Relaxed structures: Cd2HgO3

In Cd2HgO3, every O atom was replaced by S or Se. Each began in the structure of Cd2HgO3, and the atoms and the lattice relaxed within its symmetry.

Cd2HgO3 (Imm2), relaxed in PBEsol (VASP):
{"group": "Imm2", "cell": {"a": 3.62, "b": 10.874, "c": 5.113}, "sites": [["Cd", "4d", 0, 0.3329, 0.0063], ["Hg", "2a", 0, 0, 0.9992], ["O", "2b", 0, 0.5, 0.7673], ["O", "4d", 0, 0.1713, 0.7487]]}

Cd2HgO3 (Imm2), relaxed in GAM (VASP):
{"group": "Imm2", "cell": {"a": 3.721, "b": 11.171, "c": 5.264}, "sites": [["Cd", "4d", 0, 0.3325, 0.9941], ["Hg", "2a", 0, 0, 0.9992], ["O", "2b", 0, 0.5, 0.2309], ["O", "4d", 0, 0.1716, 0.2526]]}

Cd2HgS3 (Imm2), relaxed in r2SCAN (VASP):
{"group": "Imm2", "cell": {"a": 4.18, "b": 12.523, "c": 5.897}, "sites": [["Cd", "4d", 0, 0.3332, 0.0052], ["Hg", "2a", 0, 0, 0.0035], ["S", "2b", 0, 0.5, 0.7579], ["S", "4d", 0, 0.1679, 0.7524]]}

Cd2HgS3 (Imm2), relaxed in GAM (VASP):
{"group": "Imm2", "cell": {"a": 4.268, "b": 12.792, "c": 6.028}, "sites": [["Cd", "4d", 0, 0.333, 0.0052], ["Hg", "2a", 0, 0, 0.0032], ["S", "2b", 0, 0.5, 0.7593], ["S", "4d", 0, 0.1683, 0.7518]]}

Cd2HgS3 (Imm2), relaxed in vdW-DF (SIESTA):
{"group": "Imm2", "cell": {"a": 4.267, "b": 12.737, "c": 5.975}, "sites": [["Cd", "4d", 0, 0.3332, 0.9949], ["Hg", "2a", 0, 0, 0.9945], ["S", "2b", 0, 0.5, 0.2431], ["S", "4d", 0, 0.1677, 0.2481]]}

Cd2HgSe3 (Imm2), relaxed in r2SCAN (VASP):
{"group": "Imm2", "cell": {"a": 4.361, "b": 13.064, "c": 6.151}, "sites": [["Cd", "4d", 0, 0.3331, 0.9949], ["Hg", "2a", 0, 0, 0.9962], ["Se", "2b", 0, 0.5, 0.2424], ["Se", "4d", 0, 0.1678, 0.2475]]}

Cd2HgSe3 (Imm2), relaxed in PBEsol (VASP):
{"group": "Imm2", "cell": {"a": 4.328, "b": 12.963, "c": 6.104}, "sites": [["Cd", "4d", 0, 0.333, 0.9951], ["Hg", "2a", 0, 0, 0.9959], ["Se", "2b", 0, 0.5, 0.2426], ["Se", "4d", 0, 0.1676, 0.2474]]}

Cd2HgSe3 (Imm2), relaxed in GAM (VASP):
{"group": "Imm2", "cell": {"a": 4.496, "b": 13.476, "c": 6.348}, "sites": [["Cd", "4d", 0, 0.333, 0.005], ["Hg", "2a", 0, 0, 0.0036], ["Se", "2b", 0, 0.5, 0.759], ["Se", "4d", 0, 0.1682, 0.752]]}

Cd2HgSe3 (Imm2), relaxed in vdW-DF (SIESTA):
{"group": "Imm2", "cell": {"a": 4.46, "b": 13.337, "c": 6.279}, "sites": [["Cd", "4d", 0, 0.3325, 0.0041], ["Hg", "2a", 0, 0, 0.0069], ["Se", "2b", 0, 0.5, 0.7571], ["Se", "4d", 0, 0.1669, 0.7522]]}
